Relaxed structures: HfZrSi2

Films of HfZrSi2 with (110) faces were cut to different thicknesses. Each has the bulk's composition, and bare surfaces. Indices refer to the conventional cell of the ordered crystal (P4/mmm). On the cubic axes of the simpler crystal in which Zr and Hf aren't told apart, (110) is of the type {100}. The in-plane lattice was held at the bulk's, and all atoms relaxed.

The (110) surface of HfZrSi2 (P4/mmm), 5.3 Å film, relaxed in r2SCAN (VASP):
8
Lattice="5.3701 0 0 0 5.3715 0 0 0 15.6598" pbc="T T F"
Si 0 0 6.269
Si 2.685 2.686 6.285
Zr 2.685 0 6.629
Hf 0 2.686 6.691
Hf 0 0 8.968
Zr 2.685 2.686 9.031
Si 2.685 0 9.374
Si 0 2.686 9.391

The (110) surface of HfZrSi2 (P4/mmm), 5.3 Å film, relaxed in PBEsol (VASP):
8
Lattice="5.3213 0 0 0 5.3195 0 0 0 15.6598" pbc="T T F"
Si 0 0 6.254
Si 2.661 2.66 6.275
Zr 2.661 0 6.659
Hf 0 2.66 6.715
Hf 0 0 8.945
Zr 2.661 2.66 9.001
Si 2.661 0 9.385
Si 0 2.66 9.406

The (110) surface of HfZrSi2 (P4/mmm), 8.0 Å film, relaxed in r2SCAN (VASP):
12
Lattice="5.3701 0 0 0 5.3715 0 0 0 18.3195" pbc="T T F"
Si 0 0 6.333
Si 2.685 2.686 6.304
Zr 2.685 0 6.547
Hf 0 2.686 6.577
Hf 0 0 9.16
Si 2.685 0 9.16
Si 0 2.686 9.16
Zr 2.685 2.686 9.16
Hf 0 2.686 11.742
Zr 2.685 0 11.772
Si 0 0 11.987
Si 2.685 2.686 12.015

The (110) surface of HfZrSi2 (P4/mmm), 8.0 Å film, relaxed in PBEsol (VASP):
12
Lattice="5.3213 0 0 0 5.3195 0 0 0 18.3195" pbc="T T F"
Si 0 0 6.34
Si 2.661 2.66 6.316
Zr 2.661 0 6.573
Hf 0 2.66 6.597
Hf 0 0 9.16
Si 2.661 0 9.16
Si 0 2.66 9.16
Zr 2.661 2.66 9.16
Zr 2.661 0 11.746
Hf 0 2.66 11.722
Si 0 0 11.979
Si 2.661 2.66 12.003

The (110) surface of HfZrSi2 (P4/mmm), 10.6 Å film, relaxed in r2SCAN (VASP):
16
Lattice="5.3701 0 0 0 5.3715 0 0 0 20.9793" pbc="T T F"
Si 0 0 6.292
Si 2.685 2.686 6.275
Zr 2.685 0 6.577
Hf 0 2.686 6.624
Hf 0 0 9.096
Zr 2.685 2.686 9.112
Si 2.685 0 9.199
Si 0 2.686 9.224
Si 0 0 11.755
Si 2.685 2.686 11.78
Zr 2.685 0 11.868
Hf 0 2.686 11.883
Hf 0 0 14.355
Zr 2.685 2.686 14.402
Si 2.685 0 14.704
Si 0 2.686 14.688

The (110) surface of HfZrSi2 (P4/mmm), 10.6 Å film, relaxed in PBEsol (VASP):
16
Lattice="5.3213 0 0 0 5.3195 0 0 0 20.9793" pbc="T T F"
Si 0 0 6.312
Si 2.661 2.66 6.305
Zr 2.661 0 6.624
Hf 0 2.66 6.668
Hf 0 0 9.088
Zr 2.661 2.66 9.108
Si 2.661 0 9.228
Si 0 2.66 9.255
Si 0 0 11.724
Si 2.661 2.66 11.751
Zr 2.661 0 11.871
Hf 0 2.66 11.891
Hf 0 0 14.311
Zr 2.661 2.66 14.355
Si 2.661 0 14.674
Si 0 2.66 14.667

The (110) surface of HfZrSi2 (P4/mmm), 13.3 Å film, relaxed in r2SCAN (VASP):
20
Lattice="5.3701 0 0 0 5.3715 0 0 0 23.6391" pbc="T T F"
Si 0 0 6.287
Si 2.685 2.686 6.261
Zr 2.685 0 6.524
Hf 0 2.686 6.568
Hf 0 0 9.123
Si 2.685 0 9.139
Zr 2.685 2.686 9.122
Si 0 2.686 9.16
Si 0 0 11.82
Zr 2.685 0 11.82
Hf 0 2.686 11.82
Si 2.685 2.686 11.82
Hf 0 0 14.516
Si 2.685 0 14.5
Si 0 2.686 14.48
Zr 2.685 2.686 14.517
Zr 2.685 0 17.115
Hf 0 2.686 17.071
Si 0 0 17.352
Si 2.685 2.686 17.378

The (110) surface of HfZrSi2 (P4/mmm), 13.3 Å film, relaxed in PBEsol (VASP):
20
Lattice="5.3213 0 0 0 5.3195 0 0 0 23.6391" pbc="T T F"
Si 0 0 6.319
Si 2.661 2.66 6.303
Zr 2.661 0 6.576
Hf 0 2.66 6.615
Hf 0 0 9.141
Zr 2.661 2.66 9.141
Si 2.661 0 9.168
Si 0 2.66 9.188
Si 0 0 11.82
Zr 2.661 0 11.82
Hf 0 2.66 11.82
Si 2.661 2.66 11.82
Hf 0 0 14.498
Si 2.661 0 14.471
Si 0 2.66 14.451
Zr 2.661 2.66 14.498
Hf 0 2.66 17.024
Zr 2.661 0 17.064
Si 0 0 17.32
Si 2.661 2.66 17.336
